Relaxed structures: NbN

One point defect at a time was put into NbN: N vacancy; Nb vacancy; N interstitial. The perfect cell has 36 atoms. Its lattice was held, and the atoms relaxed.

A neutral N vacancy in NbN (P63/mmc), 36-atom cell, relaxed in r2SCAN (VASP):
{"group": "R-3m", "cell": {"a": 8.906, "c": 16.752}, "sites": [["N", "3b", 0, 0, 0.5], ["N", "6c", 0, 0, 0.165], ["N", "6c", 0, 0, 0.333], ["N", "18f", 0, 0.3357, 0], ["N", "18g", 0, 0.331, 0.5], ["Nb", "18h", 0.1075, 0.5538, 0.5846], ["Nb", "18h", 0.1109, 0.5554, 0.2504], ["Nb", "18h", 0.111, 0.2221, 0.2495]]}

A neutral Nb vacancy in NbN (P63/mmc), 36-atom cell, relaxed in r2SCAN (VASP):
{"group": "R3m", "cell": {"a": 8.906, "c": 16.752}, "sites": [["N", "9b", 0.0975, 0.5488, 0.5529], ["N", "9b", 0.0993, 0.5496, 0.7232], ["N", "9b", 0.11, 0.555, 0.2238], ["N", "9b", 0.1103, 0.5551, 0.0555], ["N", "9b", 0.1106, 0.2212, 0.7228], ["N", "9b", 0.1109, 0.2217, 0.2216], ["Nb", "3a", 0, 0, 0.3053], ["Nb", "3a", 0, 0, 0.6399], ["Nb", "9b", 0.2205, 0.1102, 0.8092], ["Nb", "9b", 0.2206, 0.1103, 0.1343], ["Nb", "9b", 0.2215, 0.1108, 0.4732], ["Nb", "18c", 0.0036, 0.3338, 0.9722]]}

A neutral N interstitial in NbN (P63/mmc), 36-atom cell, relaxed in r2SCAN (VASP):
{"group": "C2/m", "cell": {"a": 12.295, "b": 8.906, "c": 7.591, "beta": 112.64}, "sites": [["N", "2a", 0, 0, 0], ["N", "4g", 0, 0.3308, 0], ["N", "4h", 0, 0.1582, 0.5], ["N", "4h", 0, 0.4261, 0.5], ["N", "4i", 0.1658, 0.5, 0.3328], ["N", "4i", 0.1678, 0, 0.8334], ["N", "8j", 0.1663, 0.3304, 0.8351], ["N", "8j", 0.1706, 0.1624, 0.3348], ["Nb", "4i", 0.0279, 0, 0.3039], ["Nb", "4i", 0.1391, 0.5, 0.0275], ["Nb", "4i", 0.1913, 0.5, 0.6373], ["Nb", "8j", 0.0295, 0.3197, 0.2919], ["Nb", "8j", 0.1414, 0.1649, 0.0302], ["Nb", "8j", 0.1947, 0.1649, 0.6396]]}
